Relaxed structures: CdZn4Se5

Biaxial strain was applied to CdZn4Se5 in the (0001) plane. Positive strain is tensile. Indices refer to the conventional cell of the ordered crystal (R3m). On the cubic axes of the simpler crystal in which Zn and Cd aren't told apart, (0001) is of the type {111}. The atoms and the rest of the lattice relaxed, so that the only stress is the imposed one.

CdZn4Se5 (R3m), -0.5% biaxial strain in the (0001) plane, relaxed in PBEsol (VASP):
{"group": "R3m", "cell": {"a": 4.021, "c": 50.022}, "sites": [["Cd", "3a", 0, 0, 0.9987], ["Se", "3a", 0, 0, 0.1502], ["Se", "3a", 0, 0, 0.3544], ["Se", "3a", 0, 0, 0.5482], ["Se", "3a", 0, 0, 0.7522], ["Se", "3a", 0, 0, 0.9463], ["Zn", "3a", 0, 0, 0.199], ["Zn", "3a", 0, 0, 0.403], ["Zn", "3a", 0, 0, 0.597], ["Zn", "3a", 0, 0, 0.8009]]}

CdZn4Se5 (R3m), -1% biaxial strain in the (0001) plane, relaxed in PBEsol (VASP):
{"group": "R3m", "cell": {"a": 4.001, "c": 50.2}, "sites": [["Cd", "3a", 0, 0, 0.9985], ["Se", "3a", 0, 0, 0.1503], ["Se", "3a", 0, 0, 0.3546], ["Se", "3a", 0, 0, 0.5483], ["Se", "3a", 0, 0, 0.7523], ["Se", "3a", 0, 0, 0.9464], ["Zn", "3a", 0, 0, 0.1989], ["Zn", "3a", 0, 0, 0.4029], ["Zn", "3a", 0, 0, 0.5969], ["Zn", "3a", 0, 0, 0.8008]]}

CdZn4Se5 (R3m), -1.5% biaxial strain in the (0001) plane, relaxed in PBEsol (VASP):
{"group": "R3m", "cell": {"a": 3.981, "c": 50.378}, "sites": [["Cd", "3a", 0, 0, 0.9984], ["Se", "3a", 0, 0, 0.1504], ["Se", "3a", 0, 0, 0.3547], ["Se", "3a", 0, 0, 0.5484], ["Se", "3a", 0, 0, 0.7524], ["Se", "3a", 0, 0, 0.9465], ["Zn", "3a", 0, 0, 0.1988], ["Zn", "3a", 0, 0, 0.4029], ["Zn", "3a", 0, 0, 0.5968], ["Zn", "3a", 0, 0, 0.8008]]}

CdZn4Se5 (R3m), -1.5% biaxial strain in the (0001) plane, other dimensions held, relaxed in PBEsol (VASP):
{"group": "R3m", "cell": {"a": 3.981, "c": 49.845}, "sites": [["Cd", "3a", 0, 0, 0.9985], ["Se", "3a", 0, 0, 0.1503], ["Se", "3a", 0, 0, 0.3546], ["Se", "3a", 0, 0, 0.5483], ["Se", "3a", 0, 0, 0.7523], ["Se", "3a", 0, 0, 0.9464], ["Zn", "3a", 0, 0, 0.1989], ["Zn", "3a", 0, 0, 0.403], ["Zn", "3a", 0, 0, 0.5969], ["Zn", "3a", 0, 0, 0.8009]]}
